Relaxed structures: HgF2

In HgF2, a fraction x of the Hg atoms was replaced by Cd. Every composition used one cell of 12 atoms with 4 of these sites, and the atoms and the lattice relaxed.

HgF2 (Pnma), relaxed in r2SCAN (our DFT code):
{"group": "Pnma", "cell": {"a": 5.983, "b": 3.656, "c": 7.11}, "sites": [["F", "4c", 0.02, 0.75, 0.6653], ["F", "4c", 0.1412, 0.75, 0.0771], ["Hg", "4c", 0.2435, 0.75, 0.3885]]}

HgF2 (Pnma), relaxed in TM (VASP):
{"group": "Pnma", "cell": {"a": 5.952, "b": 3.649, "c": 7.129}, "sites": [["F", "4c", 0.0262, 0.75, 0.6726], ["F", "4c", 0.1452, 0.75, 0.0713], ["Hg", "4c", 0.2425, 0.75, 0.3837]]}

HgF2 (Pnma), relaxed in r2SCAN+SOC (our DFT code):
{"group": "Pnma", "cell": {"a": 5.977, "b": 3.659, "c": 7.101}, "sites": [["F", "4c", 0.02, 0.75, 0.6649], ["F", "4c", 0.1408, 0.75, 0.0775], ["Hg", "4c", 0.2433, 0.75, 0.3887]]}

HgF2 (Pnma), relaxed in PBEsol+D3(BJ) (SIESTA):
{"group": "Pnma", "cell": {"a": 5.934, "b": 3.621, "c": 7.082}, "sites": [["F", "4c", 0.0258, 0.75, 0.6714], ["F", "4c", 0.1433, 0.75, 0.0727], ["Hg", "4c", 0.2429, 0.75, 0.3851]]}

CdHg3F8 (Pm), relaxed in PBEsol (our DFT code):
{"group": "Pm", "cell": {"a": 5.893, "b": 3.654, "c": 7.14, "beta": 90.86}, "sites": [["Cd", "1a", 0.7646, 0, 0.5991], ["F", "1a", 0.3753, 0, 0.5834], ["F", "1a", 0.4867, 0, 0.1662], ["F", "1a", 0.8537, 0, 0.907], ["F", "1a", 0.9871, 0, 0.342], ["F", "1b", 0.0097, 0.5, 0.6581], ["F", "1b", 0.1327, 0.5, 0.0835], ["F", "1b", 0.5036, 0.5, 0.843], ["F", "1b", 0.6461, 0.5, 0.4244], ["Hg", "1a", 0.2514, 0, 0.8915], ["Hg", "1b", 0.2482, 0.5, 0.3946], ["Hg", "1b", 0.7409, 0.5, 0.1071]]}

CdHg3F8 (Pm), relaxed in TM (VASP):
{"group": "Pm", "cell": {"a": 5.929, "b": 3.619, "c": 7.089, "beta": 90.01}, "sites": [["Cd", "1b", 0.7574, 0.5, 0.3866], ["F", "1a", 0.016, 0, 0.333], ["F", "1a", 0.1435, 0, 0.9288], ["F", "1a", 0.5294, 0, 0.1754], ["F", "1a", 0.6491, 0, 0.5666], ["F", "1b", 0.3645, 0.5, 0.426], ["F", "1b", 0.4721, 0.5, 0.825], ["F", "1b", 0.8519, 0.5, 0.0774], ["F", "1b", 0.9725, 0.5, 0.6661], ["Hg", "1a", 0.2456, 0, 0.6151], ["Hg", "1a", 0.7424, 0, 0.883], ["Hg", "1b", 0.2555, 0.5, 0.1172]]}

CdHg3F8 (Pm), relaxed in r2SCAN+SOC (our DFT code):
{"group": "Pm", "cell": {"a": 5.94, "b": 3.632, "c": 7.069, "beta": 90.04}, "sites": [["Cd", "1b", 0.7587, 0.5, 0.3928], ["F", "1a", 0.0101, 0, 0.3402], ["F", "1a", 0.1391, 0, 0.9229], ["F", "1a", 0.5214, 0, 0.1661], ["F", "1a", 0.6454, 0, 0.572], ["F", "1b", 0.3681, 0.5, 0.4199], ["F", "1b", 0.4778, 0.5, 0.8309], ["F", "1b", 0.8554, 0.5, 0.0839], ["F", "1b", 0.9795, 0.5, 0.6606], ["Hg", "1a", 0.2467, 0, 0.6104], ["Hg", "1a", 0.743, 0, 0.8881], ["Hg", "1b", 0.2546, 0.5, 0.1121]]}

CdHg3F8 (Pm), relaxed in PBEsol+D3(BJ) (SIESTA):
{"group": "Pm", "cell": {"a": 5.903, "b": 3.602, "c": 7.044, "beta": 90.47}, "sites": [["Cd", "1a", 0.7608, 0, 0.6085], ["F", "1a", 0.3681, 0, 0.5751], ["F", "1a", 0.4735, 0, 0.1755], ["F", "1a", 0.8512, 0, 0.9177], ["F", "1a", 0.9735, 0, 0.3324], ["F", "1b", 0.0195, 0.5, 0.6659], ["F", "1b", 0.1396, 0.5, 0.0738], ["F", "1b", 0.5213, 0.5, 0.8312], ["F", "1b", 0.6495, 0.5, 0.4325], ["Hg", "1a", 0.2535, 0, 0.8851], ["Hg", "1b", 0.2473, 0.5, 0.3868], ["Hg", "1b", 0.7421, 0.5, 0.1151]]}

Cd3HgF8 (Pm), relaxed in r2SCAN (our DFT code) (doubtful: two programs disagree under PBEsol):
{"group": "Pm", "cell": {"a": 5.87, "b": 3.581, "c": 6.981, "beta": 90.0}, "sites": [["Cd", "1a", 0.2456, 0, 0.6072], ["Cd", "1a", 0.743, 0, 0.8908], ["Cd", "1b", 0.7549, 0.5, 0.3921], ["F", "1a", 0.0139, 0, 0.3391], ["F", "1a", 0.1356, 0, 0.9146], ["F", "1a", 0.5259, 0, 0.1679], ["F", "1a", 0.6418, 0, 0.5791], ["F", "1b", 0.363, 0.5, 0.4276], ["F", "1b", 0.4863, 0.5, 0.8346], ["F", "1b", 0.8522, 0.5, 0.0765], ["F", "1b", 0.9862, 0.5, 0.6579], ["Hg", "1b", 0.2519, 0.5, 0.1124]]}

Cd3HgF8 (Pm), relaxed in PBEsol (our DFT code) (doubtful: two programs disagree under PBEsol):
{"group": "Pm", "cell": {"a": 5.832, "b": 3.602, "c": 7.019, "beta": 90.33}, "sites": [["Cd", "1a", 0.7575, 0, 0.6032], ["Cd", "1b", 0.2441, 0.5, 0.3974], ["Cd", "1b", 0.741, 0.5, 0.1051], ["F", "1a", 0.3664, 0, 0.5755], ["F", "1a", 0.4932, 0, 0.1618], ["F", "1a", 0.8533, 0, 0.9182], ["F", "1a", 0.9913, 0, 0.3452], ["F", "1b", 0.0105, 0.5, 0.6594], ["F", "1b", 0.1329, 0.5, 0.0902], ["F", "1b", 0.5176, 0.5, 0.836], ["F", "1b", 0.6403, 0.5, 0.417], ["Hg", "1a", 0.2519, 0, 0.8911]]}

Cd3HgF8 (Pm), relaxed in TM (VASP):
{"group": "Pm", "cell": {"a": 5.869, "b": 3.566, "c": 6.993, "beta": 90.07}, "sites": [["Cd", "1a", 0.2466, 0, 0.6128], ["Cd", "1a", 0.7438, 0, 0.8852], ["Cd", "1b", 0.7544, 0.5, 0.3866], ["F", "1a", 0.019, 0, 0.3355], ["F", "1a", 0.1385, 0, 0.9203], ["F", "1a", 0.5331, 0, 0.1735], ["F", "1a", 0.6443, 0, 0.5741], ["F", "1b", 0.3599, 0.5, 0.4319], ["F", "1b", 0.479, 0.5, 0.8276], ["F", "1b", 0.849, 0.5, 0.0711], ["F", "1b", 0.9797, 0.5, 0.6644], ["Hg", "1b", 0.2527, 0.5, 0.1169]]}

Cd3HgF8 (Pm), relaxed in r2SCAN+SOC (our DFT code):
{"group": "Pm", "cell": {"a": 5.869, "b": 3.581, "c": 6.98, "beta": 90.08}, "sites": [["Cd", "1a", 0.2454, 0, 0.6071], ["Cd", "1a", 0.7431, 0, 0.8908], ["Cd", "1b", 0.7547, 0.5, 0.3918], ["F", "1a", 0.0129, 0, 0.3397], ["F", "1a", 0.136, 0, 0.9148], ["F", "1a", 0.5268, 0, 0.1682], ["F", "1a", 0.6412, 0, 0.5793], ["F", "1b", 0.3625, 0.5, 0.427], ["F", "1b", 0.4861, 0.5, 0.8348], ["F", "1b", 0.8529, 0.5, 0.0762], ["F", "1b", 0.9862, 0.5, 0.658], ["Hg", "1b", 0.2522, 0.5, 0.1122]]}

Cd3HgF8 (Pm), relaxed in PBEsol+D3(BJ) (SIESTA):
{"group": "Pm", "cell": {"a": 5.837, "b": 3.57, "c": 6.946, "beta": 90.35}, "sites": [["Cd", "1a", 0.7559, 0, 0.609], ["Cd", "1b", 0.2452, 0.5, 0.3921], ["Cd", "1b", 0.7422, 0.5, 0.1101], ["F", "1a", 0.3627, 0, 0.5695], ["F", "1a", 0.4836, 0, 0.1686], ["F", "1a", 0.8496, 0, 0.9245], ["F", "1a", 0.9823, 0, 0.3385], ["F", "1b", 0.0201, 0.5, 0.6669], ["F", "1b", 0.1363, 0.5, 0.0837], ["F", "1b", 0.5264, 0.5, 0.8284], ["F", "1b", 0.6439, 0.5, 0.4227], ["Hg", "1a", 0.2518, 0, 0.8861]]}

CdF2 (Pnma), relaxed in PBEsol (our DFT code) (doubtful: two programs disagree under PBEsol):
{"group": "Pnma", "cell": {"a": 5.8, "b": 3.576, "c": 6.958}, "sites": [["Cd", "4c", 0.2444, 0.75, 0.3951], ["F", "4c", 0.0111, 0.75, 0.6603], ["F", "4c", 0.1393, 0.75, 0.0818]]}

CdF2 (Pnma), relaxed in TM (VASP):
{"group": "Pnma", "cell": {"a": 5.832, "b": 3.544, "c": 6.942}, "sites": [["Cd", "4c", 0.2467, 0.75, 0.3861], ["F", "4c", 0.0221, 0.75, 0.668], ["F", "4c", 0.1437, 0.75, 0.0735]]}

CdF2 (Pnma), relaxed in r2SCAN+SOC (our DFT code):
{"group": "Pnma", "cell": {"a": 5.831, "b": 3.557, "c": 6.928}, "sites": [["Cd", "4c", 0.2461, 0.75, 0.3913], ["F", "4c", 0.0161, 0.75, 0.6628], ["F", "4c", 0.1411, 0.75, 0.0782]]}

CdF2 (Pnma), relaxed in PBEsol+D3(BJ) (SIESTA):
{"group": "Pnma", "cell": {"a": 5.799, "b": 3.549, "c": 6.896}, "sites": [["Cd", "4c", 0.2455, 0.75, 0.3904], ["F", "4c", 0.0194, 0.75, 0.6666], ["F", "4c", 0.1422, 0.75, 0.0767]]}
